Relaxed structures from a DFT study of interstitial C in CaF2 (Fm-3m)

They can include metastable forms and reference structures, such as a clean host or a free molecule. Learned potentials proposed many of the starting structures, and made any amorphous part.

A periodic cell (CCa39F78, charge +3, atomic moments summing to 0.7 μB), relaxed in r2SCAN:
118
Lattice="-8.1575 5.4383 8.1575 -8.1575 -8.1575 5.4383 8.1575 5.4383 8.1575" pbc="T T T"
F -1.37 -1.304 1.361
Ca -2.732 0.016 2.708
F -4.123 -4.24 4.008
F -1.369 -1.358 4.061
F -4.072 -1.288 4.094
F -1.326 1.309 4.077
F 1.351 1.364 4.077
F -4.088 1.636 4.13
Ca -2.708 -2.7 5.449
Ca 0.034 -0.057 5.406
Ca 2.705 2.741 5.401
Ca -5.425 0.061 5.451
Ca -2.507 2.52 5.5
Ca -5.47 -5.392 5.677
F -4.279 3.925 6.578
F -6.824 -4.011 6.829
F -4.086 -4.021 6.801
F -1.348 -1.38 6.795
F -4.079 -1.322 6.79
F -6.775 -1.241 6.787
F -1.276 1.274 6.838
F 1.36 1.378 6.774
F -6.755 1.655 6.791
F -1.486 4.051 6.829
F 1.317 4.065 6.792
F 4.113 4.066 6.791
F -6.84 -6.774 6.87
F -4.019 1.392 6.876
Ca -8.129 0.044 8.118
Ca 2.709 5.408 8.133
Ca -8.2 -5.392 8.186
Ca -5.452 -2.66 8.182
Ca -2.701 -0.066 8.18
Ca 0.021 2.698 8.184
Ca -5.39 2.523 8.383
F -6.794 4.082 9.282
F -4.059 4.069 9.366
F -9.77 -4.081 9.537
F -6.889 -4.063 9.521
F -4.137 -4.064 9.504
F -6.797 -1.35 9.521
F -4.079 -1.367 9.54
F -1.38 -1.388 9.534
F -9.432 -1.349 9.479
F -9.482 1.415 9.461
F -1.376 1.38 9.513
F 1.364 4.032 9.512
F -1.354 4.082 9.511
F 4.099 4.081 9.505
F 1.431 1.241 9.586
F -6.806 1.316 9.562
F -4.04 1.292 9.629
Ca -10.625 0.046 10.835
Ca -8.167 -2.724 10.883
Ca -2.749 -2.733 10.886
Ca -5.447 -0.056 10.941
Ca -0.248 0.015 10.9
Ca -2.709 2.736 10.897
Ca -8.159 2.757 10.855
Ca 2.744 2.843 10.878
Ca -0.012 5.403 10.857
Ca -5.441 5.45 10.86
C -13.423 -4.026 11.07
F -6.784 4.076 12.143
F -4.091 4.081 12.148
F -9.503 -1.355 12.226
F -6.826 -1.384 12.241
F 1.439 1.329 12.179
F -9.504 1.404 12.224
F -6.809 1.365 12.21
F -1.351 4.073 12.224
F 1.384 4.074 12.244
F 1.34 6.707 12.232
F -4.101 6.807 12.214
F -1.393 6.776 12.165
F -12.244 -1.442 12.256
F -4.105 -1.371 12.274
F -1.468 -1.346 12.282
F 1.225 -1.163 12.349
F -4.083 1.356 12.324
F -1.385 1.382 12.276
Ca -2.721 5.452 13.523
Ca -0.111 8.082 13.468
Ca -8.156 0.019 13.589
Ca -5.452 2.701 13.561
Ca 0.024 2.748 13.578
Ca -10.802 -2.625 13.667
Ca -0.096 -2.585 13.669
Ca -2.778 0.028 13.671
F -4.056 4.07 14.835
F -6.845 -1.418 14.913
F -6.797 1.349 14.896
F -9.527 1.363 14.94
F -6.785 4.053 14.889
F -1.316 4.137 14.91
F -4.05 6.823 14.916
F -1.361 6.802 14.913
F -4.128 -1.383 14.98
F -12.241 -1.348 14.974
F -9.514 -1.325 14.959
F -1.405 -1.293 15.003
F -1.356 1.416 14.961
F -1.142 9.533 14.955
F -4.09 1.364 15.217
Ca -5.422 5.457 16.055
Ca -5.58 -0.094 16.217
Ca -2.64 2.851 16.217
Ca -10.895 0.039 16.315
Ca -8.153 2.697 16.312
Ca -2.699 8.179 16.287
F -3.936 4.297 17.528
F -6.928 1.17 17.553
F -6.825 4.126 17.613
F -9.589 1.362 17.679
F -4.121 6.78 17.726
F -4.724 2.116 18.258
Ca -5.435 5.033 19.024
F -6.27 2 19.846

A periodic cell (CCa39F78, charge +2), relaxed in r2SCAN:
118
Lattice="-8.1575 5.4383 8.1575 -8.1575 -8.1575 5.4383 8.1575 5.4383 8.1575" pbc="T T T"
F -1.317 -1.37 1.636
Ca -2.837 0.11 2.621
F -4.071 -4.052 4.14
F -4.119 -1.204 4.051
F -1.387 1.075 4.092
F -4.119 1.419 4.059
F 1.337 1.37 4.12
Ca -5.568 0.147 5.448
Ca -2.725 2.708 5.444
Ca -5.479 -5.473 5.457
Ca 0.067 0.044 5.525
Ca 2.714 2.702 5.492
Ca -3.478 -2.483 5.673
F -6.807 -6.811 6.821
F -6.807 -4.088 6.829
F -6.886 -1.371 6.806
F -1.611 -1.383 6.762
F 1.366 1.346 6.845
F -6.85 1.409 6.8
F -4.073 1.414 6.767
F -1.339 1.352 6.811
F 1.356 4.041 6.822
F 4.116 4.042 6.826
F -6.81 4.093 6.776
F -4.059 4.117 6.787
F -1.372 4.071 6.814
F -4.15 -4.102 6.96
F -4.393 -1.118 7.032
Ca -5.385 2.746 8.107
Ca 2.764 5.366 8.145
Ca -8.17 -5.48 8.16
Ca -8.186 -0.031 8.157
Ca -2.736 0.061 8.211
Ca -0.009 2.734 8.191
Ca -5.564 -2.729 8.305
F -6.709 1.313 9.435
F -6.737 4.093 9.433
F -9.534 -4.181 9.514
F -9.556 -1.41 9.534
F -1.347 -1.336 9.508
F -4.066 1.384 9.522
F -1.354 1.392 9.539
F 1.367 1.359 9.534
F -4.061 4.097 9.516
F -1.354 4.14 9.533
F 1.358 4.063 9.54
F 4.1 4.059 9.523
F -6.846 -4.118 9.563
F -4.107 -4.102 9.587
F -6.85 -1.359 9.565
F -4.055 -1.403 9.554
F -9.469 1.343 9.6
Ca -7.89 2.677 10.692
Ca -10.944 -0.084 10.833
Ca -8.19 -2.776 10.883
Ca -2.707 -2.726 10.886
Ca -5.364 -0.044 10.855
Ca -0.002 0.023 10.898
Ca -2.713 2.745 10.892
Ca 2.683 2.718 10.859
Ca -0.013 5.426 10.922
Ca -5.414 5.457 10.869
F -6.776 4.15 12.137
F -6.715 -1.476 12.204
F -4.045 -1.388 12.243
F -1.348 -1.361 12.228
F -9.3 1.168 12.183
F -6.723 1.256 12.18
F -4.068 1.362 12.23
F -1.354 1.368 12.24
F -4.087 4.074 12.246
F 1.293 6.863 12.232
F -9.482 -1.355 12.257
F -12.238 -1.342 12.25
F 1.38 1.374 12.265
F -1.362 4.085 12.264
F 1.374 4.097 12.265
F -4.116 6.769 12.283
F -1.405 6.795 12.284
C -9.581 2.2 13.132
F -8.388 2.863 13.159
Ca -10.869 -2.708 13.607
Ca 0 -2.7 13.595
Ca -7.915 -0.263 13.599
Ca -2.72 0.021 13.57
Ca -5.441 2.711 13.579
Ca -0.027 2.709 13.616
Ca -2.737 5.411 13.641
Ca -0.042 8.188 13.6
F -9.503 1.411 14.374
F -1.384 -1.362 14.94
F -4.112 -1.318 14.916
F -4.127 1.362 14.942
F -6.722 -1.461 15.001
F -12.221 -1.348 14.96
F -9.474 -1.235 15.002
F -6.895 1.316 14.956
F -1.375 1.336 14.969
F -6.823 4.079 14.966
F -4.123 4.06 14.964
F -1.406 4.06 14.981
F -4.074 6.785 15.006
F -1.374 6.797 14.999
F -1.363 9.516 15.005
Ca -5.462 0.042 16.328
Ca -2.742 2.682 16.307
Ca -5.428 5.439 16.34
Ca -10.966 -0.084 16.416
Ca -8.129 2.799 16.354
Ca -2.702 8.129 16.361
F -9.544 1.373 17.5
F -6.835 1.404 17.67
F -4.097 1.367 17.683
F -6.802 4.1 17.689
F -4.099 4.06 17.67
F -4.065 6.786 17.724
Ca -5.451 2.718 19.044
F -6.802 4.087 20.408

A periodic cell (CCa20F40, charge +2), relaxed in r2SCAN:
61
Lattice="-2.7192 5.4383 8.1575 8.1575 5.4383 2.7192 -8.1575 5.4383 -2.7192" pbc="T T T"
Ca -8.074 5.422 -2.63
F -6.761 6.84 -1.298
Ca -2.716 2.752 -0.066
Ca -5.443 5.469 0.005
Ca -2.618 8.112 0.032
F -4.252 7.105 1.072
F -1.326 4.066 1.234
F 1.392 4.142 1.324
F 1.312 6.89 1.344
F -4.06 4.185 1.355
F -1.389 6.745 1.415
F -6.952 6.809 1.407
F -1.367 9.525 1.41
F 1.362 9.527 1.435
F -4.141 9.791 1.494
F 4.06 4.017 1.594
Ca -5.677 8.415 2.197
Ca -0.04 2.736 2.63
Ca -2.651 11.011 2.624
Ca -2.591 5.268 2.693
Ca 2.682 5.604 2.699
Ca -0.067 8.168 2.763
F -4.75 6.182 3.104
F 1.17 4.298 3.857
F -4.143 8.158 3.873
F -6.638 9.655 3.919
F 6.822 6.834 4.046
F 4.078 6.965 4.038
F -1.343 4.025 4.089
F -1.543 6.753 4.134
F 1.311 6.892 4.107
F -9.419 9.529 4.097
F -1.589 9.492 4.119
F 1.317 9.536 4.108
F -4.071 12.063 4.063
F -1.365 12.221 4.062
C -4.744 6.896 4.29
F -6.148 7.264 4.282
Ca -0.083 10.785 5.371
Ca -0.009 5.521 5.453
Ca 2.734 8.23 5.461
Ca -5.495 10.977 5.457
Ca -2.616 13.542 5.472
Ca -2.594 8.071 5.683
F -4.086 9.511 6.584
F 1.372 6.946 6.792
F -1.324 9.512 6.834
F -6.792 9.553 6.776
F -3.986 12.205 6.804
F -1.103 12.238 6.81
F -6.745 12.251 6.75
F -4.02 6.725 6.932
F -1.274 6.775 6.919
F 4.129 9.435 6.926
F 1.377 9.758 6.913
F -3.906 14.834 6.939
Ca -2.659 10.9 8.147
Ca 0.046 8.203 8.236
Ca -0.009 13.693 8.236
Ca 2.786 10.592 8.537
F 1.367 12.217 9.443

A periodic cell (CCa20F40, atomic moments summing to 1.2 μB), relaxed in r2SCAN:
61
Lattice="-2.7192 5.4383 8.1575 8.1575 5.4383 2.7192 -8.1575 5.4383 -2.7192" pbc="T T T"
C -6.876 6.876 -1.453
F -4.047 4.037 -1.327
Ca -2.675 2.663 0.034
Ca -5.402 5.377 0.027
Ca 0.043 5.397 0.038
Ca -2.73 8.088 0.009
F 0.451 2.249 0.46
F -4.048 4.046 1.372
F -1.36 4.055 1.42
F 1.436 4.177 1.441
F -1.349 6.748 1.358
F -6.787 6.784 1.381
F -4.079 6.757 1.378
F 1.383 6.816 1.38
F 4.111 6.774 1.373
F -1.372 9.429 1.352
F -4.074 9.475 1.376
F 1.364 9.496 1.363
Ca -2.711 5.428 2.742
Ca 2.756 5.435 2.739
Ca -5.426 8.128 2.744
Ca 0.013 8.127 2.726
Ca -2.722 10.813 2.753
Ca -0.069 2.785 2.855
F -1.339 6.778 4.049
F -1.38 4.088 4.148
F 1.374 4.063 4.13
F -4.062 6.771 4.09
F 1.376 6.776 4.094
F 4.07 6.768 4.105
F -9.518 9.445 4.09
F -6.783 9.5 4.109
F -4.067 9.466 4.115
F -1.341 9.494 4.088
F 1.384 9.489 4.076
F -4.06 12.185 4.097
F -1.357 12.224 4.122
F 6.694 6.679 4.153
Ca 2.759 8.132 5.434
Ca 0.019 10.865 5.426
Ca 0.037 5.417 5.456
Ca -2.672 8.107 5.462
Ca -5.413 10.83 5.474
Ca -2.724 13.533 5.461
F -1.272 6.716 6.696
F -4.063 6.722 6.792
F 1.43 6.79 6.803
F -4.032 9.458 6.836
F -1.298 9.504 6.791
F 1.428 9.54 6.753
F 4.103 9.479 6.804
F -6.778 12.202 6.798
F -4.056 12.173 6.822
F -1.337 12.194 6.821
F 1.369 12.225 6.811
Ca 0.147 8.228 8.07
Ca 2.739 10.866 8.148
Ca -2.801 16.152 8.088
Ca 0.016 13.572 8.183
F 4.048 9.425 9.489
F 1.407 9.505 9.511

A periodic cell (CCa20F40, charge +4), relaxed in HSE06:
61
Lattice="-2.7192 5.4383 8.1575 8.1575 5.4383 2.7192 -8.1575 5.4383 -2.7192" pbc="T T T"
F -6.814 6.571 -1.36
F -4.099 6.707 -1.285
Ca -5.447 5.281 -0.071
Ca -2.716 2.604 -0.003
Ca -2.719 8.06 -0.001
Ca 0.011 5.281 0.066
F 1.323 9.342 0.948
F -4.089 3.985 1.252
F -4.055 6.628 1.309
F -1.337 6.707 1.285
F 1.379 6.572 1.354
F 4.132 6.64 1.43
F -6.848 7.02 1.388
F -4.28 9.365 1.39
F -1.458 9.443 1.366
F -1.336 3.942 1.53
F 1.4 3.904 1.774
Ca 0.027 8.111 2.403
Ca -0.071 2.377 2.542
Ca -2.666 5.422 2.61
Ca -5.269 7.824 2.7
Ca 2.82 5.431 2.754
Ca -2.781 10.674 2.752
F -7.445 8.981 3.447
F 1.028 9.7 3.845
F 1.574 7.207 3.937
F -4.023 6.571 4.043
F 6.747 6.637 4.005
F -1.295 6.74 4
F -1.451 12.133 4.011
F 4.184 6.641 4.125
F -4.46 9.353 4.133
F -4.129 12.009 4.109
F -1.515 9.357 4.345
F -0.793 3.664 4.606
F 0.791 5.082 4.71
C -0.015 4.369 5.423
Ca 0.002 7.833 5.437
Ca -3.064 8.062 5.431
Ca 3.068 8.062 5.441
Ca 0.001 11.023 5.437
Ca -5.486 10.866 5.545
Ca -2.888 13.265 5.45
F -0.775 5.06 6.206
F 1.515 9.354 6.529
F -6.82 9.382 6.614
F -4.18 6.64 6.748
F 4.45 9.354 6.741
F -4.098 12.07 6.847
F -1.311 12.46 6.763
F 1.3 6.746 6.88
F -1.569 7.206 6.934
F -4.065 9.425 6.898
F 1.459 12.121 6.867
F -1.024 9.702 7.032
Ca 2.786 10.67 8.122
Ca 0.073 13.253 8.326
Ca -0.022 8.113 8.473
F 1.462 9.444 9.509
F 4.287 9.364 9.486
Ca 5.342 10.87 10.839

A periodic cell (CCa20F40, charge +3, net moment 1 μB), relaxed in HSE06:
61
Lattice="-2.7192 5.4383 8.1575 8.1575 5.4383 2.7192 -8.1575 5.4383 -2.7192" pbc="T T T"
F -6.834 6.646 -1.282
F -4.084 6.743 -1.308
Ca -2.704 2.655 -0.013
Ca -5.418 5.335 -0.044
Ca -0.022 5.367 -0.001
Ca -2.691 8.067 -0.005
F 1.332 9.39 1.053
F -4.053 3.99 1.271
F -1.309 3.986 1.291
F -4.014 6.62 1.335
F 1.374 6.62 1.327
F -1.336 6.733 1.3
F 4.118 6.674 1.422
F -6.834 7.02 1.425
F -4.292 9.371 1.374
F -1.453 9.47 1.363
F 1.397 3.952 1.727
Ca -0.001 8.129 2.456
Ca -0.149 2.524 2.658
Ca -2.599 5.318 2.713
Ca 2.794 5.439 2.748
Ca 8.074 5.476 2.743
Ca -5.217 7.817 2.725
Ca -2.783 10.717 2.734
C -7.953 9.534 2.903
F -6.995 9.265 3.816
F 1.508 7.037 3.938
F -1.482 3.769 3.955
F -1.333 6.749 3.994
F 1.265 9.59 3.996
F -1.411 11.984 4.049
F -3.993 6.621 4.104
F 4.151 6.676 4.099
F 6.736 6.694 4.059
F -4.279 9.401 4.091
F -4.105 12.108 4.057
F -1.339 9.277 4.245
F 0.737 4.78 4.662
Ca -2.791 13.431 5.326
Ca 2.966 8.111 5.384
Ca -0.001 7.621 5.454
Ca -2.974 8.112 5.46
Ca -5.427 10.904 5.511
Ca 0.009 10.947 5.45
F -0.78 4.687 6.226
F -6.811 9.43 6.637
F 1.28 9.228 6.656
F -1.288 12.477 6.746
F 1.327 6.617 6.847
F -4.155 6.713 6.786
F 4.058 9.435 6.78
F -4.101 9.488 6.8
F -4.059 12.172 6.784
F -1.514 7.022 6.943
F -1.265 9.587 6.908
F 1.45 12.095 6.865
Ca 2.79 10.717 8.175
Ca 0.064 13.31 8.324
Ca -0.05 8.141 8.467
F 4.325 9.431 9.509
F 1.454 9.462 9.53

A periodic cell (CCa20F40, charge +2), relaxed in HSE06:
61
Lattice="-2.7192 5.4383 8.1575 8.1575 5.4383 2.7192 -8.1575 5.4383 -2.7192" pbc="T T T"
F -7.018 6.684 -1.37
F -4.182 6.828 -1.39
Ca -2.548 2.685 0.039
Ca -5.359 5.318 0.053
Ca -2.786 8.081 0.075
Ca -0.252 10.594 0.061
C 0.643 2.241 0.438
F 1.397 3.329 0.971
F -3.951 4.054 1.348
F -6.831 6.78 1.268
F 4.071 4.207 1.377
F 1.414 6.553 1.358
F -4.102 6.731 1.364
F -1.343 6.766 1.436
F -1.454 9.367 1.434
F 1.316 9.437 1.377
F -4.123 9.487 1.385
F -1.239 4.11 1.458
Ca -5.457 8.123 2.673
Ca -2.688 5.447 2.773
Ca 2.855 5.535 2.787
Ca 0.01 8.096 2.787
Ca -2.794 10.806 2.804
Ca -0.246 2.649 2.916
F 1.331 4.058 3.841
F -4.04 6.862 4.044
F -6.808 9.487 4.008
F 1.422 6.785 4.063
F 4.138 6.802 4.1
F -4.131 9.499 4.113
F -1.344 9.499 4.09
F 1.404 9.485 4.055
F -9.556 9.76 4.109
F -4.138 12.243 4.121
F -1.386 4.056 4.171
F 6.693 6.619 4.226
F -1.463 12.194 4.2
F -1.319 6.791 4.333
Ca 0.107 5.338 5.342
Ca -2.739 8.245 5.407
Ca 2.844 8.168 5.362
Ca -5.464 10.834 5.435
Ca 0.025 10.914 5.408
Ca -2.796 13.605 5.493
F 1.603 9.671 6.643
F 1.353 6.769 6.689
F -3.924 6.706 6.76
F -6.776 9.527 6.792
F -4.041 9.511 6.806
F 4.145 9.544 6.815
F -1.212 9.639 6.791
F -4.171 12.198 6.839
F 1.347 12.27 6.779
F -1.409 12.377 6.852
F -1.335 7.243 7.468
Ca 0.602 8.354 7.97
Ca -2.76 10.942 8.101
Ca 2.806 11 8.123
Ca 0.018 13.599 8.173
F 3.946 9.418 9.531
F 1.471 12.312 9.529

A periodic cell (CCa20F40, charge +1, net moment 1 μB), relaxed in HSE06:
61
Lattice="-2.7192 5.4383 8.1575 8.1575 5.4383 2.7192 -8.1575 5.4383 -2.7192" pbc="T T T"
F -6.825 6.811 -1.599
F -4.06 4.069 -1.325
F -4.165 6.829 -1.332
Ca -2.63 2.666 0.013
Ca 0.047 5.38 0.03
Ca -0.237 10.586 0.031
Ca -5.36 5.328 0.068
Ca -2.749 8.058 0.058
F -6.789 6.779 1.19
F -4.021 4.033 1.384
F -1.333 4.043 1.402
F 4.187 4.162 1.406
F -4.078 6.733 1.39
F -1.33 6.727 1.447
F 1.38 6.817 1.388
F -1.435 9.372 1.417
F -4.095 9.487 1.377
F 1.32 9.562 1.398
F 1.478 4.105 1.459
Ca -5.437 8.149 2.702
Ca -0.058 2.771 2.788
Ca -2.696 5.419 2.77
Ca 2.767 5.47 2.756
Ca 0.011 8.109 2.787
Ca -2.753 10.853 2.761
F -1.341 4.082 4.126
F 1.353 4.056 4.12
F -4.051 6.834 4.057
F 1.391 6.768 4.117
F 4.115 6.789 4.095
F -6.804 9.527 4.111
F -4.117 9.526 4.092
F -1.366 9.522 4.07
F 1.388 9.485 4.097
F -9.554 9.567 4.104
F -4.109 12.22 4.119
F -1.372 12.253 4.112
F 6.796 6.656 4.169
F -1.335 6.796 4.272
Ca 0.073 5.379 5.445
Ca 2.768 8.144 5.444
Ca -2.767 8.236 5.395
Ca 0.02 10.911 5.387
Ca -5.465 10.874 5.476
Ca -2.731 13.553 5.465
F -4.057 6.683 6.739
F -1.234 9.554 6.731
F 1.36 12.267 6.74
F 1.305 6.855 6.824
F -4.061 9.492 6.797
F 4.124 9.511 6.818
F 1.473 9.605 6.758
F -1.358 12.248 6.827
F -4.101 12.164 6.861
F -1.383 6.814 7.061
Ca 2.767 10.927 8.117
C -2.058 7.516 8.178
Ca 0.27 8.422 8.167
Ca 0.003 13.598 8.177
F 4.024 9.38 9.511
F 1.391 12.263 9.502

A periodic cell (CCa20F40, net moment 2 μB), relaxed in HSE06:
61
Lattice="-2.7192 5.4383 8.1575 8.1575 5.4383 2.7192 -8.1575 5.4383 -2.7192" pbc="T T T"
Ca -8.147 5.445 -2.697
F -4.097 4.121 -1.36
F -6.802 6.836 -1.336
F -4.088 6.828 -1.334
Ca -2.732 2.79 -0.012
Ca -5.457 5.45 0.007
Ca -0.031 5.489 0.028
Ca -2.755 8.216 0.043
F -4.156 9.642 1.237
F -6.868 6.788 1.34
F -4.073 4.132 1.371
F -1.382 4.144 1.381
F 1.339 4.128 1.382
F -4.149 6.825 1.36
F 4.067 6.841 1.362
F -1.401 6.861 1.405
F 1.325 6.85 1.372
F 1.351 9.545 1.377
F -1.353 9.603 1.377
Ca -5.588 8.088 2.648
Ca -2.65 11.052 2.638
Ca -0.023 2.786 2.714
Ca 2.69 5.5 2.708
Ca -2.757 5.482 2.763
Ca -0.023 8.205 2.766
F -3.189 8.635 3.181
C -3.984 9.434 3.996
F -1.385 4.123 4.099
F 1.313 4.086 4.083
F 1.354 6.816 4.098
F 4.092 6.891 4.069
F 6.824 6.892 4.054
F -9.533 9.528 4.092
F -6.827 9.533 4.09
F 1.399 9.532 4.094
F -4.084 12.259 4.088
F -1.373 12.312 4.07
F -4.164 6.679 4.16
F -1.352 6.814 4.154
F -1.236 9.601 4.171
Ca 0.013 5.444 5.457
Ca 2.715 8.188 5.453
Ca -5.465 10.934 5.472
Ca -0.019 10.896 5.479
Ca -2.742 13.618 5.455
Ca -2.634 8.09 5.595
F -4.065 6.812 6.849
F 1.361 6.824 6.823
F 1.344 9.536 6.807
F 4.062 9.491 6.821
F -4.082 9.553 6.828
F -4.113 12.275 6.829
F -1.394 12.251 6.809
F 1.303 12.255 6.801
F -1.319 6.777 6.867
F -1.368 9.515 6.871
Ca 0.01 8.19 8.202
Ca 2.694 10.879 8.189
Ca -0.023 13.62 8.168
F 1.34 9.543 9.498
F 4.064 9.542 9.549

A periodic cell (CCa20F40, charge -1, net moment 1 μB), relaxed in HSE06:
61
Lattice="-2.7192 5.4383 8.1575 8.1575 5.4383 2.7192 -8.1575 5.4383 -2.7192" pbc="T T T"
C -6.785 6.808 -1.331
F -5.893 7.703 -0.473
Ca 0.026 0.029 0.019
Ca -2.746 2.696 -0.014
Ca -5.45 5.384 0.032
Ca -2.745 8.135 -0.042
F -1.408 4.073 1.347
F 1.276 4.234 1.283
F -1.381 6.789 1.306
F 1.34 6.82 1.337
F 1.356 9.434 1.341
F -4.105 9.486 1.331
F -1.386 9.505 1.335
F -4.093 4.029 1.371
F -4.067 6.754 1.372
F 4.06 6.775 1.386
F -6.849 6.738 1.59
Ca -2.732 5.422 2.697
Ca 2.669 5.394 2.68
Ca -5.467 8.126 2.696
Ca -0.017 8.152 2.676
Ca -2.742 10.859 2.683
Ca -0.059 2.694 2.763
F -1.382 6.791 3.983
F 1.319 6.777 4.045
F -4.087 9.489 4.04
F -1.41 4.085 4.09
F 1.313 4.082 4.095
F -4.09 6.776 4.066
F 4.001 6.759 4.069
F 6.648 6.799 4.057
F -9.517 9.503 4.07
F -6.803 9.502 4.066
F -1.381 9.506 4.05
F 1.336 9.464 4.07
F -4.094 12.219 4.054
F -1.416 12.218 4.084
Ca -0.022 5.432 5.416
Ca -2.731 8.14 5.401
Ca 2.697 8.125 5.417
Ca -5.431 10.843 5.402
Ca -0.029 10.845 5.448
Ca -2.731 13.594 5.441
F -1.384 6.788 6.611
F 1.358 6.776 6.745
F -6.596 12.165 6.732
F -4.093 6.799 6.781
F -6.801 9.478 6.794
F -4.093 9.501 6.768
F -1.382 9.5 6.753
F 1.378 9.523 6.752
F 4.063 9.496 6.789
F -4.015 12.231 6.757
F -1.345 12.228 6.784
F 1.362 12.229 6.891
Ca 0.023 8.149 8.106
Ca -2.743 10.879 8.125
Ca 2.719 10.87 8.159
Ca -0.009 13.586 8.16
F 1.38 9.531 9.472
F 4.083 9.514 9.508

A periodic cell (CCa20F40, charge -2, net moment 2 μB), relaxed in HSE06:
61
Lattice="-2.7192 5.4383 8.1575 8.1575 5.4383 2.7192 -8.1575 5.4383 -2.7192" pbc="T T T"
C -6.9 6.635 -1.458
Ca -2.788 2.703 -0.013
Ca -5.461 5.561 -0.019
F -5.393 8.165 0.048
Ca -2.876 8.156 -0.007
F -1.394 4.061 1.336
F 1.264 4.148 1.269
F 1.352 6.732 1.345
F -1.362 6.784 1.284
F 1.334 9.346 1.316
F -1.397 9.476 1.331
F -4.105 4.041 1.353
F 4.046 6.793 1.367
F -3.998 9.618 1.448
F -3.978 6.694 1.45
F -6.866 6.73 1.565
Ca -5.441 8.156 2.566
Ca 0.093 2.665 2.728
Ca 2.683 5.281 2.697
Ca -2.698 5.377 2.701
Ca -0.005 8.136 2.661
Ca -2.701 10.905 2.714
F -1.39 6.785 3.97
F 6.58 6.802 4.035
F -9.539 9.465 4.042
F 1.331 9.495 4.046
F -4.101 12.232 4.04
F -1.409 4.061 4.087
F -4.091 6.789 4.055
F 1.296 6.796 4.054
F 3.956 6.785 4.054
F -6.806 9.489 4.066
F -4.089 9.502 4.061
F -1.379 9.498 4.056
F -1.387 12.218 4.092
F 1.252 4.165 4.161
Ca -0.053 5.449 5.444
Ca -2.751 8.139 5.395
Ca 2.669 8.14 5.384
Ca -5.442 10.831 5.388
Ca -2.737 13.568 5.421
Ca -0.026 10.822 5.455
F -1.443 6.781 6.582
F 1.361 9.504 6.743
F -6.595 12.179 6.717
F -4.02 12.189 6.734
F -4.136 6.778 6.754
F 1.342 6.778 6.759
F -6.813 9.509 6.781
F -4.11 9.479 6.769
F -1.392 9.487 6.761
F 4.06 9.495 6.768
F -1.352 12.209 6.788
F 1.354 12.227 6.846
Ca -2.753 10.861 8.122
Ca 2.713 10.89 8.103
Ca 0.004 8.107 8.249
Ca -0.006 13.574 8.163
F 1.426 9.614 9.409
F 4.036 9.449 9.459
Ca 5.366 10.803 10.821

A periodic cell (CCa20F40, charge -3, net moment 1 μB), relaxed in HSE06:
61
Lattice="-2.7192 5.4383 8.1575 8.1575 5.4383 2.7192 -8.1575 5.4383 -2.7192" pbc="T T T"
C -6.923 6.666 -1.486
Ca -5.523 5.553 -0.087
Ca -2.785 2.705 -0.009
Ca -2.881 8.173 -0.006
Ca -0.003 10.869 0.007
F -5.356 8.208 0.078
F -1.402 4.087 1.313
F 1.29 4.232 1.291
F 1.354 6.729 1.347
F -1.361 6.79 1.258
F 1.35 9.251 1.327
F -4.097 4.011 1.374
F 4.05 6.795 1.375
F -1.401 9.479 1.35
F -3.97 6.695 1.452
F -3.985 9.632 1.477
F -6.855 6.728 1.583
Ca -5.439 8.149 2.541
Ca 0.114 2.624 2.624
Ca 2.686 5.277 2.707
Ca -2.708 5.369 2.688
Ca -0.015 8.131 2.654
Ca -2.695 10.9 2.743
F -1.408 6.784 3.925
F -9.511 9.453 4.036
F -4.1 12.238 4.042
F -1.428 4.071 4.081
F -4.095 6.786 4.058
F 1.271 6.793 4.055
F 3.908 6.78 4.056
F 6.491 6.818 4.083
F -6.789 9.476 4.061
F -4.09 9.501 4.075
F -1.386 9.487 4.068
F 1.312 9.473 4.06
F -1.393 12.208 4.123
F 1.255 4.161 4.163
Ca -0.049 5.429 5.433
Ca -2.759 8.134 5.407
Ca 2.652 8.139 5.39
Ca -5.452 10.839 5.39
Ca -2.723 13.583 5.43
Ca -0.016 10.822 5.451
F -1.417 6.776 6.495
F 1.354 6.76 6.747
F -1.405 9.505 6.747
F 1.367 9.514 6.74
F -6.56 12.192 6.727
F -3.991 12.183 6.716
F -4.146 6.791 6.752
F -6.793 9.496 6.769
F -4.113 9.487 6.765
F 4.055 9.494 6.774
F -1.335 12.21 6.797
F 1.363 12.218 6.861
Ca -2.743 10.859 8.121
Ca 2.721 10.88 8.118
Ca 0.004 13.569 8.163
Ca -0.09 8.067 8.277
F 1.438 9.627 9.419
F 4.05 9.45 9.464

A periodic cell (CCa20F40, charge -4), relaxed in HSE06:
61
Lattice="-2.7192 5.4383 8.1575 8.1575 5.4383 2.7192 -8.1575 5.4383 -2.7192" pbc="T T T"
C -6.928 6.653 -1.495
Ca -5.58 5.587 -0.144
Ca -2.798 2.716 -0.01
Ca -2.909 8.207 0.022
F -5.236 8.33 0.195
F -1.348 6.799 1.215
F -1.408 4.113 1.298
F 1.304 4.229 1.302
F 1.341 9.178 1.311
F -4.088 4.014 1.388
F 1.356 6.698 1.362
F 4.047 6.808 1.365
F -1.419 9.465 1.355
F -3.944 6.711 1.479
F -6.823 6.735 1.604
F -3.956 9.717 1.553
Ca -5.42 8.17 2.534
Ca 0.157 2.566 2.561
Ca -0.021 8.129 2.647
Ca 2.687 5.269 2.721
Ca -2.705 5.362 2.678
Ca -2.644 10.911 2.785
F -1.429 6.798 3.876
F 3.851 6.819 4.019
F -9.504 9.411 4.014
F -4.092 12.248 4.017
F -1.451 4.093 4.095
F -4.103 6.791 4.066
F 1.235 6.794 4.066
F 6.407 6.857 4.114
F -6.774 9.469 4.06
F -4.082 9.513 4.11
F -1.382 9.48 4.082
F 1.299 9.459 4.061
F 1.247 4.168 4.176
F -1.38 12.205 4.167
Ca -0.049 5.413 5.438
Ca -2.774 8.133 5.42
Ca 2.644 8.146 5.38
Ca -5.46 10.85 5.398
Ca -2.72 13.574 5.421
Ca 0.004 10.822 5.451
F -1.441 6.749 6.415
F 1.372 6.749 6.737
F -4.177 6.774 6.743
F -1.41 9.509 6.73
F 1.388 9.531 6.722
F -3.946 12.125 6.669
F -6.524 12.217 6.747
F -6.785 9.497 6.756
F -4.123 9.471 6.771
F 4.056 9.498 6.768
F -1.314 12.197 6.816
F 1.367 12.22 6.866
Ca -2.728 10.838 8.122
Ca 2.714 10.871 8.11
Ca -2.729 16.276 8.139
Ca 0.011 13.568 8.162
Ca -0.148 8.005 8.319
F 4.012 9.382 9.429
F 1.437 9.661 9.422
